Relaxed structures: AlVC2

The amount of Zn in strained AlVC2 was varied, by putting it in place of one Al atom (4-fold site) in cells of 32 and 16 atoms. In each cell the atoms and the lattice normal to the strained plane relaxed.

AlVC2 (P3m1), under +2% of biaxial strain in the (0001) plane (on the ordered crystal's own axes), relaxed in PBEsol (VASP):
{"group": "P3m1", "cell": {"a": 3.465, "c": 8.272}, "sites": [["Al", "1a", 0, 0, 0.0433], ["Al", "1b", "1/3", "2/3", 0.2751], ["C", "1a", 0, 0, 0.3094], ["C", "1b", "1/3", "2/3", 0.022], ["C", "1b", "1/3", "2/3", 0.5391], ["C", "1c", "2/3", "1/3", 0.7611], ["V", "1b", "1/3", "2/3", 0.7768], ["V", "1c", "2/3", "1/3", 0.5213]]}

Zn substituting for Al (4-fold site) in AlVC2 (P3m1), under +2% of biaxial strain in the (0001) plane (on the ordered crystal's own axes), 12.5% Zn, relaxed in PBEsol (VASP):
{"group": "P3m1", "cell": {"a": 6.931, "c": 8.253}, "sites": [["Al", "1a", 0, 0, 0.2763], ["Al", "3d", 0.0024, 0.5012, 0.2727], ["Al", "3d", 0.332, 0.166, 0.043], ["C", "1a", 0, 0, 0.024], ["C", "1a", 0, 0, 0.5388], ["C", "1b", "1/3", "2/3", 0.3164], ["C", "1c", "2/3", "1/3", 0.7599], ["C", "3d", 0.0008, 0.5004, 0.5388], ["C", "3d", 0.1657, 0.3315, 0.7619], ["C", "3d", 0.3343, 0.1672, 0.3107], ["C", "3d", 0.5038, 0.0076, 0.021], ["V", "1a", 0, 0, 0.7777], ["V", "1c", "2/3", "1/3", 0.5191], ["V", "3d", 0.0004, 0.5002, 0.7805], ["V", "3d", 0.1666, 0.3332, 0.5223], ["Zn", "1b", "1/3", "2/3", 0.0268]]}

Zn substituting for Al (4-fold site) in AlVC2 (P3m1), under +2% of biaxial strain in the (0001) plane (on the ordered crystal's own axes), 25% Zn, relaxed in PBEsol (VASP):
16
Lattice="-1.7327 -3.0011 0 -1.7327 3.0011 0 0 0 -16.4893" pbc="T T T"
V -1.733 1 -14.729
C -1.733 -1 -14.539
C -1.733 1 -12.701
V -1.733 -1 -12.57
C 0 0 -10.796
Al -1.733 1 -10.525
Al 0 0 -8.598
C -1.733 1 -8.425
V -1.733 1 -6.403
C -1.733 -1 -6.27
C -1.733 1 -4.419
V -1.733 -1 -4.291
C 0 0 -2.623
Al -1.733 1 -2.224
Zn 0 0 -0.22
C -1.733 1 -0.183
